Relaxed structures: Pb2HfNbO6

The Nb and Hf atoms of Pb2HfNbO6 were arranged in different patterns on the sites that they share. All patterns used one cell of 20 atoms with 4 of these sites, and the atoms and the lattice relaxed.

Pb2HfNbO6 (P4/mmm), P4/mmm order with 33% unlike pairs, relaxed in PBEsol (GPAW):
{"group": "P4/mmm", "cell": {"a": 4.086, "c": 8.14}, "sites": [["Hf", "1b", 0, 0, 0.5], ["Nb", "1a", 0, 0, 0], ["O", "2e", 0, 0.5, 0.5], ["O", "2f", 0, 0.5, 0], ["O", "2g", 0, 0, 0.2439], ["Pb", "2h", 0.5, 0.5, 0.2493]]}
